Computed properties of Pb3GeS2SeTe (I4mm)

This crystal was built from Pb4S2SeTe (P4mm; itself made from PbS by substitution) by replacing 25% of the Pb by Mg in an ordered pattern, then replacing Mg by Ge.

How was it computed?
Structure relaxed by r2SCAN in the program VASP. Also run on that structure: the hybrid HSE06 (VASP). Relaxed separately: PBEsol (VASP).

Computing times, on virtual CPUs of a shared Intel Xeon server
Method | k-points | One run
r2SCAN (VASP) | 5×5×5 | 5.3 min on 8 CPUs
PBEsol (VASP) | 5×5×5 | 6.1 min on 4 CPUs
revTPSS (VASP) | 5×5×5 | 15 min on 1 CPU
SCAN+rVV10 (VASP) | 5×5×5 | 8.3 min on 4 CPUs
HSE06 (VASP) | 3×3×3 | 21 min on 16 CPUs
One run is the wall time to compute the 16-atom cell from scratch, at fixed geometry with those k-points, plus any analysis of its bands, orbitals and charges, which differs between methods.

A machine-learned potential finds that this structure, once disturbed, distorts and gains at least 24 meV per atom. Spin-orbit coupling is left out of the properties listed below, though the crystal holds Pb and Te. The formation energy's elemental references include the S8 molecule.

Where are the atoms?
data_Pb3GeS2SeTe
_symmetry_space_group_name_H-M 'I4mm'
_symmetry_Int_Tables_number 107
_cell_length_a 6.063
_cell_length_b 6.063
_cell_length_c 24.856
_cell_angle_alpha 90
_cell_angle_beta 90
_cell_angle_gamma 90
loop_
_atom_site_label
_atom_site_fract_x
_atom_site_fract_y
_atom_site_fract_z
S1 0 0 0.2608
S2 0 0 0.7456
S3 0 0.5 0.1278
Se1 0 0 0.0089
Se2 0 0 0.5191
Te1 0 0.5 0.3783
Pb1 0 0.5 0.0055
Ge1 0 0 0.358
Pb2 0 0 0.8571
Pb3 0 0.5 0.2415
Pb4 0 0 0.1238
Ge2 0 0 0.6202

What does the calculation predict?
Band gap (eV): r2SCAN gives 0.43, HSE06 gives 0.53, PBEsol gives 0.24
Formation energy (eV/atom): r2SCAN gives −0.451, PBEsol gives −0.369
Volume per atom (Å³): r2SCAN gives 28.55, PBEsol gives 27.36
Harmonic-mean electron mass (m_e): r2SCAN gives 1.080

In r2SCAN the gap is direct. SCAN+rVV10 in the program VASP disagrees on the harmonic-mean electron mass, giving 2.191 m_e.

What is known of its stability?
At 0 K, the machine-learned potential PET-MAD-S 1.6 finds it unstable, with imaginary vibration at the zone centre (down to 158i cm⁻¹).